YZrZn2 (P4/mmm)

This crystal was built from ScZrZn2 (P4/mmm) by replacing Sc by Y.

Method
Structure relaxed by r2SCAN in our DFT code. Relaxed separately: the hybrid HSE06 (our DFT code).

Computing times, on virtual CPUs of a shared Intel Xeon server
Method | k-points | One run
r2SCAN (our DFT code) | 12×12×6 | 58 s on 1 CPU
r2SCAN+SOC (our DFT code) | 12×12×6 | 2.2 min on 1 CPU
MS1 (VASP) | 12×12×6 | not given
HSE06 (our DFT code) | 11×11×6 | 42 s on 6 CPUs
One run is the wall time to compute the 4-atom cell from scratch, at fixed geometry with those k-points, plus any analysis of its bands, orbitals and charges, which differs between methods.

The plasma energy is the unscreened one, from the bands' slopes on the Fermi surface, which was sampled on a fine grid of its own, and not on the k-mesh. It is not the plasmon's energy, which is shifted by transitions between bands. Among metals that have been measured, Drude fits to optical data mostly come within 10% of such values for simple and noble metals. They are up to about 40% lower for transition metals and their compounds, and lower still for strongly correlated ones. The mean over directions is a root mean square. The resistivity is only the part that phonons cause in a perfect, ordered crystal, by the Boltzmann equation with harmonic phonons and no thermal expansion. In tests, half of 74 compounds measured 1.1 to 2 times r2SCAN's value, or 1.2 to 2.1 times PBEsol's, in part from their defects. A quarter measured more, carbides often several times as much, and a few about a third less than was computed. The mean over directions is the inverse of the mean conductivity, and is near a polycrystal's value. HSE06 tends to make a metal's bands too wide and its moments too large, so a GGA is often nearer to measurement.

Structure
The crystal is tetragonal (P4/mmm). Its primitive cell in fractional coordinates:
a, b, c = 3.426, 3.426, 6.92 Å; α, β, γ = 90°, 90°, 90°
Y 0 0 0
Zn 0.5 0.5 0.2737
Zn 0.5 0.5 0.7263
Zr 0 0 0.5

Stability
At 0 K, r2SCAN finds no imaginary vibration in a supercell of 128 atoms.

Properties
Property | Method and value
Formation energy (eV/atom) | r2SCAN gives −0.332, HSE06 gives −0.314
Volume per atom (Å³) | r2SCAN gives 20.30, HSE06 gives 20.58
Resistivity from phonons at 300 K (mean over directions), in μΩ cm | r2SCAN gives 58.4
Drude plasma energy (mean over directions), in eV | r2SCAN gives 3.10

It has no band gap in r2SCAN, and the states at the Fermi level are mainly Zr d and Y d. It has none in HSE06 either.